Relaxed structures: HfZrNi2Ge4

In HfZrNi2Ge4, one Zr atom in 4 was replaced by Y or W. All runs used one cell of 32 atoms, in which the atoms and the lattice relaxed.

HfZrNi2Ge4 (P4mm), relaxed in r2SCAN+rVV10+SOC:
{"group": "P4mm", "cell": {"a": 3.785, "c": 8.826}, "sites": [["Ge", "1a", 0, 0, 0.5891], ["Ge", "1b", 0.5, 0.5, 0.9093], ["Ge", "2c", 0, 0.5, 0.244], ["Hf", "1a", 0, 0, 0.0005], ["Ni", "2c", 0, 0.5, 0.7499], ["Zr", "1b", 0.5, 0.5, 0.4904]]}

Y substituting for Zr in HfZrNi2Ge4 (P4mm), 1 in 4, relaxed in r2SCAN:
{"group": "I4mm", "cell": {"a": 7.638, "c": 17.81}, "sites": [["Ge", "2a", 0, 0, 0.2983], ["Ge", "2a", 0, 0, 0.7948], ["Ge", "4b", 0, 0.5, 0.2948], ["Ge", "8c", 0.2451, 0.2451, 0.9524], ["Ge", "8d", 0, 0.2496, 0.1289], ["Ge", "8d", 0, 0.2545, 0.6305], ["Hf", "8c", 0.2487, 0.2487, 0.2508], ["Ni", "8d", 0, 0.2498, 0.873], ["Ni", "8d", 0, 0.2538, 0.3753], ["Y", "2a", 0, 0, 0.5033], ["Zr", "2a", 0, 0, 0.0059], ["Zr", "4b", 0, 0.5, 0.0053]]}

Y substituting for Zr in HfZrNi2Ge4 (P4mm), 1 in 4, relaxed in PBEsol:
{"group": "I4mm", "cell": {"a": 7.606, "c": 17.549}, "sites": [["Ge", "2a", 0, 0, 0.2963], ["Ge", "2a", 0, 0, 0.7929], ["Ge", "4b", 0, 0.5, 0.2926], ["Ge", "8c", 0.2456, 0.2456, 0.9552], ["Ge", "8d", 0, 0.2495, 0.1284], ["Ge", "8d", 0, 0.254, 0.63], ["Hf", "8c", 0.2488, 0.2488, 0.2516], ["Ni", "8d", 0, 0.25, 0.8735], ["Ni", "8d", 0, 0.2541, 0.3753], ["Y", "2a", 0, 0, 0.5023], ["Zr", "2a", 0, 0, 0.0046], ["Zr", "4b", 0, 0.5, 0.0042]]}

Y substituting for Zr in HfZrNi2Ge4 (P4mm), 1 in 4, relaxed in r2SCAN+rVV10+SOC:
{"group": "I4mm", "cell": {"a": 7.61, "c": 17.736}, "sites": [["Ge", "2a", 0, 0, 0.2979], ["Ge", "2a", 0, 0, 0.7943], ["Ge", "4b", 0, 0.5, 0.2942], ["Ge", "8c", 0.2453, 0.2453, 0.9529], ["Ge", "8d", 0, 0.2495, 0.129], ["Ge", "8d", 0, 0.2542, 0.6305], ["Hf", "8c", 0.2488, 0.2488, 0.2509], ["Ni", "8d", 0, 0.2499, 0.873], ["Ni", "8d", 0, 0.2538, 0.3752], ["Y", "2a", 0, 0, 0.5033], ["Zr", "2a", 0, 0, 0.0057], ["Zr", "4b", 0, 0.5, 0.0053]]}

Y substituting for Zr in HfZrNi2Ge4 (P4mm), 1 in 4, relaxed in HSE12:
{"group": "I4mm", "cell": {"a": 7.698, "c": 17.457}, "sites": [["Ge", "2a", 0, 0, 0.299], ["Ge", "2a", 0, 0, 0.798], ["Ge", "4b", 0, 0.5, 0.2961], ["Ge", "8c", 0.2452, 0.2452, 0.9518], ["Ge", "8d", 0, 0.2496, 0.1283], ["Ge", "8d", 0, 0.255, 0.6302], ["Hf", "8c", 0.249, 0.249, 0.2529], ["Ni", "8d", 0, 0.2514, 0.8735], ["Ni", "8d", 0, 0.2529, 0.3752], ["Y", "2a", 0, 0, 0.5008], ["Zr", "2a", 0, 0, 0.0031], ["Zr", "4b", 0, 0.5, 0.0028]]}

Y substituting for Zr in HfZrNi2Ge4 (P4mm), 1 in 4, relaxed in HSE06:
{"group": "I4mm", "cell": {"a": 7.701, "c": 17.502}, "sites": [["Ge", "2a", 0, 0, 0.2987], ["Ge", "2a", 0, 0, 0.7969], ["Ge", "4b", 0, 0.5, 0.2955], ["Ge", "8c", 0.2451, 0.2451, 0.9524], ["Ge", "8d", 0, 0.2495, 0.1283], ["Ge", "8d", 0, 0.255, 0.6302], ["Hf", "8c", 0.2488, 0.2488, 0.2526], ["Ni", "8d", 0, 0.251, 0.8734], ["Ni", "8d", 0, 0.2534, 0.3753], ["Y", "2a", 0, 0, 0.501], ["Zr", "2a", 0, 0, 0.0034], ["Zr", "4b", 0, 0.5, 0.003]]}

W substituting for Zr in HfZrNi2Ge4 (P4mm), 1 in 4, relaxed in r2SCAN:
{"group": "I4mm", "cell": {"a": 7.522, "c": 17.718}, "sites": [["Ge", "2a", 0, 0, 0.2923], ["Ge", "2a", 0, 0, 0.7974], ["Ge", "4b", 0, 0.5, 0.2965], ["Ge", "8c", 0.2419, 0.2419, 0.458], ["Ge", "8d", 0, 0.2468, 0.6256], ["Ge", "8d", 0, 0.2507, 0.126], ["Hf", "8c", 0.2477, 0.2477, 0.7477], ["Ni", "8d", 0, 0.2465, 0.3743], ["Ni", "8d", 0, 0.2499, 0.8782], ["W", "2a", 0, 0, 0.5106], ["Zr", "2a", 0, 0, 0.0046], ["Zr", "4b", 0, 0.5, 0.0047]]}

W substituting for Zr in HfZrNi2Ge4 (P4mm), 1 in 4, relaxed in PBEsol:
{"group": "I4mm", "cell": {"a": 7.499, "c": 17.469}, "sites": [["Ge", "2a", 0, 0, 0.2903], ["Ge", "2a", 0, 0, 0.7951], ["Ge", "4b", 0, 0.5, 0.2945], ["Ge", "8c", 0.243, 0.243, 0.46], ["Ge", "8d", 0, 0.2471, 0.6256], ["Ge", "8d", 0, 0.2507, 0.126], ["Hf", "8c", 0.2478, 0.2478, 0.7486], ["Ni", "8d", 0, 0.2462, 0.3747], ["Ni", "8d", 0, 0.2501, 0.8779], ["W", "2a", 0, 0, 0.5093], ["Zr", "2a", 0, 0, 0.0036], ["Zr", "4b", 0, 0.5, 0.0039]]}

W substituting for Zr in HfZrNi2Ge4 (P4mm), 1 in 4, relaxed in r2SCAN+rVV10+SOC:
{"group": "I4mm", "cell": {"a": 7.497, "c": 17.643}, "sites": [["Ge", "2a", 0, 0, 0.2918], ["Ge", "2a", 0, 0, 0.7968], ["Ge", "4b", 0, 0.5, 0.296], ["Ge", "8c", 0.2422, 0.2422, 0.4584], ["Ge", "8d", 0, 0.247, 0.6257], ["Ge", "8d", 0, 0.2507, 0.1261], ["Hf", "8c", 0.2478, 0.2478, 0.7479], ["Ni", "8d", 0, 0.2465, 0.3743], ["Ni", "8d", 0, 0.2499, 0.878], ["W", "2a", 0, 0, 0.5104], ["Zr", "2a", 0, 0, 0.0045], ["Zr", "4b", 0, 0.5, 0.0046]]}

W substituting for Zr in HfZrNi2Ge4 (P4mm), 1 in 4, relaxed in HSE12:
{"group": "I4mm", "cell": {"a": 7.557, "c": 17.444}, "sites": [["Ge", "2a", 0, 0, 0.294], ["Ge", "2a", 0, 0, 0.7981], ["Ge", "4b", 0, 0.5, 0.298], ["Ge", "8c", 0.2399, 0.2399, 0.4576], ["Ge", "8d", 0, 0.246, 0.6247], ["Ge", "8d", 0, 0.2508, 0.1252], ["Hf", "8c", 0.247, 0.247, 0.749], ["Ni", "8d", 0, 0.2475, 0.3741], ["Ni", "8d", 0, 0.2479, 0.8797], ["W", "2a", 0, 0, 0.5087], ["Zr", "2a", 0, 0, 0.0021], ["Zr", "4b", 0, 0.5, 0.0027]]}

W substituting for Zr in HfZrNi2Ge4 (P4mm), 1 in 4, relaxed in HSE06:
{"group": "I4mm", "cell": {"a": 7.558, "c": 17.51}, "sites": [["Ge", "2a", 0, 0, 0.2933], ["Ge", "2a", 0, 0, 0.7975], ["Ge", "4b", 0, 0.5, 0.2973], ["Ge", "8c", 0.2406, 0.2406, 0.4581], ["Ge", "8d", 0, 0.2463, 0.6249], ["Ge", "8d", 0, 0.2508, 0.1253], ["Hf", "8c", 0.2473, 0.2473, 0.7487], ["Ni", "8d", 0, 0.2473, 0.3743], ["Ni", "8d", 0, 0.2485, 0.8792], ["W", "2a", 0, 0, 0.5093], ["Zr", "2a", 0, 0, 0.0027], ["Zr", "4b", 0, 0.5, 0.0031]]}
